Computed properties of Sn2PTeSe3 (C2)

This crystal was modelled from Sn2SbSe4 (Fdd2) by replacing 25% of the Se by Te in an ordered pattern, then replacing Sb by P.

The geometry is from r2SCAN (VASP, 450 eV cutoff) under symmetry constraints. Values from PBEsol (GPAW) follow a separate relaxation.

Computing times, on virtual CPUs of a shared Intel Xeon server
Method | k-points | One run
r2SCAN (VASP) | 5×5×5 | not given
r2SCAN (GPAW) | 5×5×5 | 11 min on 8 CPUs
PBEsol (GPAW) | 5×5×5 | 4.8 min on 8 CPUs
One run is the wall time to compute the 14-atom cell from scratch, at fixed geometry with those k-points, plus any analysis of its bands, orbitals and charges, which differs between methods.

A machine-learned potential finds that this structure, once disturbed, distorts and gains at least 22 meV per atom. The formation energy's elemental references include orthorhombic P. The density of states is a broadened average over interpolated bands, and can be 20% or more from the value at the Fermi level itself.

Property | r2SCAN | PBEsol
Formation energy (eV/atom) | −0.124 | −0.150
Volume per atom (Å³) | 28.45 | 27.26
Density of states within 0.4 eV of E_F (states/eV per atom) | 0.33 | 0.34

It has no band gap in r2SCAN, and the states at the Fermi level are mainly Se p, Sn s and Te p. The machine-learned potential SevenNet-0 has no result, as its cell changes shape by over a third as it relaxes.

The crystal is monoclinic (C2). Its primitive cell in fractional coordinates:
a, b, c = 8.146, 8.002, 9.632 Å; α, β, γ = 54.07°, 52.7°, 75.87°
Se 0.2756 0.1668 0.0934
Se 0.1668 0.2756 0.4642
Se 0.8024 0.1634 0.0559
Se 0.1634 0.8024 0.9784
Se 0.2703 0.7417 0.5362
Se 0.7417 0.2703 0.4519
Te 0.7792 0.7189 0.5513
Te 0.7189 0.7792 0.9506
Sn 0.7264 0.2501 0.7642
Sn 0.2501 0.7264 0.2593
Sn 0.0322 0.4762 0.995
Sn 0.4762 0.0322 0.4966
P 0.8148 0.8148 0.1852
P 0.0242 0.0242 0.4758